Relaxed structures: NiAgCu2Al2

Films of NiAgCu2Al2 with (110) faces were cut to different thicknesses. Each has the bulk's composition, and bare surfaces. Indices refer to the conventional cell of the ordered crystal (P4mm). The in-plane lattice was held at the bulk's, and all atoms relaxed.

The (110) surface of NiAgCu2Al2 (P4mm), 4.3 Å film, relaxed in PBE (VASP):
12
Lattice="8.7894 0 0 0 4.2946 0 0 0 15.1489" pbc="T T F"
Cu 3.028 2.147 6.331
Al 5.58 2.147 6.341
Al 1.876 0 6.468
Ag 0.107 2.147 6.507
Ni 4.389 0 6.67
Cu 6.992 0 6.715
Cu 6.992 2.147 8.434
Ni 4.389 2.147 8.478
Ag 0.107 0 8.641
Al 1.876 2.147 8.681
Cu 3.028 0 8.818
Al 5.58 0 8.808

The (110) surface of NiAgCu2Al2 (P4mm), 6.4 Å film, relaxed in PBE (VASP):
18
Lattice="8.7894 0 0 0 4.2946 0 0 0 17.2978" pbc="T T F"
Al 1.785 0 6.384
Ag 0.042 2.147 6.485
Cu 3.045 2.147 6.452
Al 5.661 2.147 6.482
Ni 4.412 0 6.617
Cu 7.044 0 6.586
Ag 0.067 0 8.649
Cu 2.989 0 8.649
Al 5.644 0 8.649
Al 1.768 2.147 8.649
Ni 4.381 2.147 8.649
Cu 7.092 2.147 8.649
Ni 4.412 0 10.681
Cu 7.044 0 10.712
Ag 0.042 2.147 10.813
Cu 3.045 2.147 10.845
Al 5.661 2.147 10.816
Al 1.785 0 10.914

The (110) surface of NiAgCu2Al2 (P4mm), 8.6 Å film, relaxed in PBE (VASP):
24
Lattice="8.7894 0 0 0 4.2946 0 0 0 19.4467" pbc="T T F"
Cu 3.068 2.147 6.307
Al 1.836 0 6.419
Ag 0.025 2.147 6.42
Al 5.661 2.147 6.418
Cu 7.013 0 6.647
Ni 4.413 0 6.677
Al 1.762 2.147 8.481
Ni 4.381 2.147 8.538
Cu 7.096 2.147 8.58
Ag 0.066 0 8.669
Cu 3.001 0 8.782
Al 5.626 0 8.767
Cu 3.001 2.147 10.665
Al 5.626 2.147 10.68
Ag 0.066 2.147 10.778
Ni 4.381 0 10.909
Cu 7.096 0 10.867
Al 1.762 0 10.965
Ni 4.413 2.147 12.77
Cu 7.013 2.147 12.799
Ag 0.025 0 13.027
Al 5.661 0 13.029
Al 1.836 2.147 13.028
Cu 3.068 0 13.139
